Relaxed structures: BaPtGe

Films of BaPtGe with (001) faces were cut to different thicknesses. Each has the bulk's composition, and bare surfaces. The in-plane lattice was held at the bulk's, and all atoms relaxed.

BaPtGe (P213), relaxed in PBE (GPAW):
{"group": "P2_13", "cell": {"a": 6.849}, "sites": [["Ba", "4a", 0.1359, 0.1359, 0.1359], ["Ge", "4a", 0.1578, 0.3422, 0.6578], ["Pt", "4a", 0.0901, 0.5901, 0.9099]]}

The (001) surface of BaPtGe (P213), 6.8 Å film, relaxed in PBE (GPAW):
12
Lattice="6.8488 0 0 0 6.8488 0 0 0 18.6079" pbc="T T F"
Ba 4.564 1.045 6.652
Ge 5.61 4.24 6.938
Pt 0.189 6.172 7.051
Ge 1.307 1.134 8.196
Ba 2.494 4.38 8.381
Pt 6.382 2.755 8.701
Pt 2.957 0.67 9.907
Ba 5.918 5.894 10.227
Ge 4.732 2.29 10.412
Pt 3.614 4.101 11.557
Ge 2.185 6.033 11.67
Ba 1.14 2.38 11.955

The (001) surface of BaPtGe (P213), 10.3 Å film, relaxed in PBE (GPAW):
18
Lattice="6.8488 0 0 0 6.8488 0 0 0 22.0266" pbc="T T F"
Ba 4.412 1.042 6.647
Ge 5.522 4.276 6.908
Pt 0.091 6.219 6.987
Ge 1.179 1.157 8.211
Ba 2.371 4.379 8.333
Pt 6.212 2.761 8.679
Pt 2.843 0.667 9.926
Ba 5.889 5.928 10.174
Ge 4.536 2.374 10.429
Ge 2.313 5.798 11.597
Ba 0.96 2.503 11.853
Pt 4.006 4.091 12.1
Pt 0.636 6.185 13.347
Ba 4.477 0.955 13.693
Ge 5.67 4.581 13.816
Pt 6.758 2.795 15.039
Ge 1.327 0.852 15.119
Ba 2.437 4.466 15.38

The (001) surface of BaPtGe (P213), 13.7 Å film, relaxed in PBE (GPAW):
24
Lattice="6.8488 0 0 0 6.8488 0 0 0 25.4452" pbc="T T F"
Ba 4.463 1.027 6.667
Ge 5.592 4.262 6.902
Pt 0.152 6.209 6.991
Ge 1.235 1.152 8.213
Ba 2.435 4.374 8.325
Pt 6.271 2.753 8.686
Pt 2.903 0.631 9.914
Ba 5.967 5.899 10.182
Ge 4.573 2.36 10.398
Ge 2.382 5.768 11.602
Ba 1.014 2.507 11.813
Pt 4.106 4.067 12.104
Pt 0.682 6.206 13.341
Ba 4.438 0.917 13.633
Ge 5.806 4.505 13.843
Ge 1.149 1.064 15.047
Ba 2.543 4.374 15.263
Pt 6.328 2.794 15.532
Pt 2.846 0.671 16.759
Ba 5.86 5.899 17.121
Ge 4.659 2.272 17.232
Pt 3.576 4.064 18.454
Ge 2.167 6.012 18.543
Ba 1.039 2.397 18.778
